Ir5Ag (P4/mmm)

This crystal was built from Ir5Pt (P4/mmm) by replacing Pt by Ag.

The geometry is from r2SCAN (VASP, 450 eV cutoff) under symmetry constraints. Single-point runs followed with RPA@r2SCAN (VASP). Values from the machine-learned potential MACE-MPA-0 and GAM (VASP) follow a separate relaxation.

Computing times, on virtual CPUs of a shared Intel Xeon server
Method | k-points | One run
r2SCAN (VASP) | 13×13×3 | not given
r2SCAN (GPAW) | 13×13×3 | 98 s on 6 CPUs
GAM (VASP) | 13×13×3 | not given
r2SCAN+rVV10 (VASP) | 13×13×3 | not given
RPA@r2SCAN (VASP) | n/a | not given
MACE-MPA-0 | n/a | under 1 s on 1 CPU
One run is the wall time to compute the 6-atom cell from scratch, at fixed geometry with those k-points, plus any analysis of its bands, orbitals and charges, which differs between methods. The RPA's time for a cell covers about twenty starts of its program, on the primitive cell and several k-meshes, which count as one run.

The RPA's numerical error is about 5 meV per atom in a crystal with a clear gap and 15 in one without, or at times three times that, so it doesn't resolve smaller differences. GAM is a nonseparable gradient functional of the Minnesota family, made for molecules, including those with transition metals. The density of states is a broadened average over interpolated bands, and can be 20% or more from the value at the Fermi level itself.

Property | r2SCAN | RPA@r2SCAN | MACE-MPA-0 | GAM
Formation energy (eV/atom) | 0.148 | 0.132 | 0.135 | 0.181
Volume per atom (Å³) | 14.79 | n/a | 14.93 | 14.98
Bulk modulus (GPa) | n/a | n/a | 270 | n/a
Density of states at E_F (states/eV per atom) | 0.86 | n/a | n/a | 1.01
Highest phonon at Γ (cm⁻¹) | n/a | n/a | 165 | 202

It has no band gap in r2SCAN, and the states at the Fermi level are mainly Ir d.

At 0 K, GAM finds no imaginary vibration at the zone centre. In r2SCAN it is unstable against its elements.

Tetragonal, P4/mmm (No. 123), with a = 2.732 Å, c = 11.888 Å
Ir 1a (0, 0, 0), 2g (0, 0, 0.3181), 2h (1/2, 1/2, 0.1638)
Ag 1d (1/2, 1/2, 1/2)